Crystal record: Al9Tl3N2 (P-3m1)

This crystal was built from Sc9In3N2 (P-3m1) by replacing Sc by Al, then replacing In by Tl.

The geometry is from r2SCAN (our DFT code, 500 eV cutoff) under symmetry constraints. Values from the hybrid HSE06 (our DFT code), PBEsol (VASP) and PBEsol+SOC (our DFT code) follow a separate relaxation.

Computing times, on virtual CPUs of a shared Intel Xeon server
Method | k-points | One run
r2SCAN (our DFT code) | 6×6×4 | 2.5 min on 1 CPU
r2SCAN (VASP) | 6×6×4 | not given
PBEsol (VASP) | 6×6×4 | not given
PBEsol+SOC (our DFT code) | 6×6×4 | 4.2 min on 1 CPU
MS-B86bl (VASP) | 6×6×4 | not given
r2SCAN+D3(BJ) (our DFT code) | 6×6×4 | 1.9 min on 1 CPU
HSEsol (our DFT code) | 6×6×4 | 2.5 min on 4 CPUs
HSE06 (our DFT code) | 6×6×4 | 2.9 min on 4 CPUs
One run is the wall time to compute the 14-atom cell from scratch, at fixed geometry with those k-points, plus any analysis of its bands, orbitals and charges, which differs between methods.

A machine-learned potential finds that this structure, once disturbed, distorts and gains at least 110 meV per atom. HSE06 tends to make a metal's bands too wide and its moments too large, so a GGA is often nearer to measurement. The density of states is a broadened average over interpolated bands, and can be 20% or more from the value at the Fermi level itself.

The crystal is trigonal, P-3m1 (No. 164), with a = 6.136 Å, c = 7.851 Å. Its sites are N 2d (2/3, 1/3, 0.055); Al 3e (0, 1/2, 0), 6i (0.1556, 0.3112, 0.338); Tl 1a (0, 0, 0), 2d (2/3, 1/3, 0.372).

At 0 K, HSE06 finds it unstable, with imaginary vibration at the zone centre (down to 182i cm⁻¹). In r2SCAN it is unstable against its elements.

Method | Formation energy (eV/atom) | Volume per atom (Å³) | Density of states within 0.4 eV of E_F (states/eV per atom) | Highest phonon at Γ (cm⁻¹)
r2SCAN | 0.163 | 18.29 | 0.33 | n/a
HSE06 | 0.164 | 18.40 | 0.30 | 848
PBEsol | 0.098 | 18.13 | 0.36 | n/a
PBEsol+SOC | 0.102 | 18.00 | 0.36 | n/a

It has no band gap in r2SCAN. It has none in HSEsol or HSE06 either.